Relaxed structures: TaNbC2

In TaNbC2, every Ta atom was replaced by V or Zr. Each began in the structure of TaNbC2, and the atoms and the lattice relaxed within its symmetry.

VNbC2 (P4/mmm), held on the lattice of TaNbC2, relaxed in PBE (VASP):
{"group": "P4/mmm", "cell": {"a": 3.17, "c": 4.476}, "sites": [["C", "1b", 0, 0, 0.5], ["C", "1c", 0.5, 0.5, 0], ["Nb", "1a", 0, 0, 0], ["V", "1d", 0.5, 0.5, 0.5]]}
